Relaxed structures: Pb3CdSnS5

In Pb3CdSnS5, every Cd atom was replaced by Mg or Hg. Each began in the structure of Pb3CdSnS5, and the atoms and the lattice relaxed within its symmetry.

Pb3CdSnS5 (R3m), relaxed in r2SCAN-L (VASP):
{"group": "R3m", "cell": {"a": 4.132, "c": 50.67}, "sites": [["Cd", "3a", 0, 0, 0.3997], ["Pb", "3a", 0, 0, 0.0025], ["Pb", "3a", 0, 0, 0.1999], ["Pb", "3a", 0, 0, 0.7968], ["S", "3a", 0, 0, 0.0949], ["S", "3a", 0, 0, 0.3007], ["S", "3a", 0, 0, 0.4983], ["S", "3a", 0, 0, 0.7044], ["S", "3a", 0, 0, 0.9016], ["Sn", "3a", 0, 0, 0.6012]]}

Pb3CdSnS5 (R3m), relaxed in LDA (CP2K):
{"group": "R3m", "cell": {"a": 4.04, "c": 49.235}, "sites": [["Cd", "3a", 0, 0, 0.3998], ["Pb", "3a", 0, 0, 0.0023], ["Pb", "3a", 0, 0, 0.1998], ["Pb", "3a", 0, 0, 0.7973], ["S", "3a", 0, 0, 0.0952], ["S", "3a", 0, 0, 0.3006], ["S", "3a", 0, 0, 0.4984], ["S", "3a", 0, 0, 0.7041], ["S", "3a", 0, 0, 0.9013], ["Sn", "3a", 0, 0, 0.6012]]}

Pb3MgSnS5 (R3m), relaxed in r2SCAN-L (VASP):
{"group": "R3m", "cell": {"a": 4.075, "c": 50.878}, "sites": [["Mg", "3a", 0, 0, 0.3998], ["Pb", "3a", 0, 0, 0.0036], ["Pb", "3a", 0, 0, 0.1996], ["Pb", "3a", 0, 0, 0.7959], ["S", "3a", 0, 0, 0.0927], ["S", "3a", 0, 0, 0.3014], ["S", "3a", 0, 0, 0.4975], ["S", "3a", 0, 0, 0.7065], ["S", "3a", 0, 0, 0.9015], ["Sn", "3a", 0, 0, 0.6016]]}

Pb3MgSnS5 (R3m), relaxed in LDA (CP2K):
{"group": "R3m", "cell": {"a": 4.002, "c": 49.405}, "sites": [["Mg", "3a", 0, 0, 0.3997], ["Pb", "3a", 0, 0, 0.0029], ["Pb", "3a", 0, 0, 0.1995], ["Pb", "3a", 0, 0, 0.7966], ["S", "3a", 0, 0, 0.0938], ["S", "3a", 0, 0, 0.3012], ["S", "3a", 0, 0, 0.498], ["S", "3a", 0, 0, 0.7055], ["S", "3a", 0, 0, 0.9014], ["Sn", "3a", 0, 0, 0.6013]]}

Pb3HgSnS5 (R3m), unstable to distortion according to a learned potential, relaxed in r2SCAN-L (VASP):
{"group": "R3m", "cell": {"a": 4.16, "c": 50.419}, "sites": [["Hg", "3a", 0, 0, 0.3998], ["Pb", "3a", 0, 0, 0.0024], ["Pb", "3a", 0, 0, 0.2], ["Pb", "3a", 0, 0, 0.7971], ["S", "3a", 0, 0, 0.0959], ["S", "3a", 0, 0, 0.3004], ["S", "3a", 0, 0, 0.4985], ["S", "3a", 0, 0, 0.7031], ["S", "3a", 0, 0, 0.9015], ["Sn", "3a", 0, 0, 0.6013]]}

Pb3HgSnS5 (R3m), unstable to distortion according to a learned potential, relaxed in LDA (CP2K):
{"group": "R3m", "cell": {"a": 4.055, "c": 48.975}, "sites": [["Hg", "3a", 0, 0, 0.3998], ["Pb", "3a", 0, 0, 0.0024], ["Pb", "3a", 0, 0, 0.1998], ["Pb", "3a", 0, 0, 0.7972], ["S", "3a", 0, 0, 0.0957], ["S", "3a", 0, 0, 0.3005], ["S", "3a", 0, 0, 0.4985], ["S", "3a", 0, 0, 0.7035], ["S", "3a", 0, 0, 0.9014], ["Sn", "3a", 0, 0, 0.6012]]}

Pb3MgSnS5 (R3m), held on the lattice of Pb3CdSnS5, relaxed in HSE06 (our DFT code):
{"group": "R3m", "cell": {"a": 4.125, "c": 50.531}, "sites": [["Mg", "3a", 0, 0, 0.3997], ["Pb", "3a", 0, 0, 0.0033], ["Pb", "3a", 0, 0, 0.1996], ["Pb", "3a", 0, 0, 0.7961], ["S", "3a", 0, 0, 0.0932], ["S", "3a", 0, 0, 0.3013], ["S", "3a", 0, 0, 0.4978], ["S", "3a", 0, 0, 0.706], ["S", "3a", 0, 0, 0.9015], ["Sn", "3a", 0, 0, 0.6015]]}

Pb3MgSnS5 (R3m), held on the lattice of Pb3CdSnS5, relaxed in PBEsol (our DFT code):
{"group": "R3m", "cell": {"a": 4.082, "c": 49.924}, "sites": [["Mg", "3a", 0, 0, 0.3997], ["Pb", "3a", 0, 0, 0.0031], ["Pb", "3a", 0, 0, 0.1997], ["Pb", "3a", 0, 0, 0.7962], ["S", "3a", 0, 0, 0.0932], ["S", "3a", 0, 0, 0.3011], ["S", "3a", 0, 0, 0.4979], ["S", "3a", 0, 0, 0.7059], ["S", "3a", 0, 0, 0.9017], ["Sn", "3a", 0, 0, 0.6014]]}

Pb3MgSnS5 (R3m), held on the lattice of Pb3CdSnS5, relaxed in r2SCAN (our DFT code):
{"group": "R3m", "cell": {"a": 4.125, "c": 50.61}, "sites": [["Mg", "3a", 0, 0, 0.3997], ["Pb", "3a", 0, 0, 0.0032], ["Pb", "3a", 0, 0, 0.1997], ["Pb", "3a", 0, 0, 0.7961], ["S", "3a", 0, 0, 0.0932], ["S", "3a", 0, 0, 0.3012], ["S", "3a", 0, 0, 0.4978], ["S", "3a", 0, 0, 0.706], ["S", "3a", 0, 0, 0.9017], ["Sn", "3a", 0, 0, 0.6014]]}

Pb3MgSnS5 (R3m), held on the lattice of Pb3CdSnS5, relaxed in r2SCAN-L (VASP):
{"group": "R3m", "cell": {"a": 4.131, "c": 50.68}, "sites": [["Mg", "3a", 0, 0, 0.3998], ["Pb", "3a", 0, 0, 0.0036], ["Pb", "3a", 0, 0, 0.1996], ["Pb", "3a", 0, 0, 0.7959], ["S", "3a", 0, 0, 0.0927], ["S", "3a", 0, 0, 0.3014], ["S", "3a", 0, 0, 0.4976], ["S", "3a", 0, 0, 0.7064], ["S", "3a", 0, 0, 0.9015], ["Sn", "3a", 0, 0, 0.6016]]}

Pb3MgSnS5 (R3m), held on the lattice of Pb3CdSnS5, relaxed in LDA (CP2K):
{"group": "R3m", "cell": {"a": 4.04, "c": 49.235}, "sites": [["Mg", "3a", 0, 0, 0.3997], ["Pb", "3a", 0, 0, 0.0029], ["Pb", "3a", 0, 0, 0.1995], ["Pb", "3a", 0, 0, 0.7966], ["S", "3a", 0, 0, 0.0939], ["S", "3a", 0, 0, 0.3012], ["S", "3a", 0, 0, 0.498], ["S", "3a", 0, 0, 0.7055], ["S", "3a", 0, 0, 0.9014], ["Sn", "3a", 0, 0, 0.6013]]}
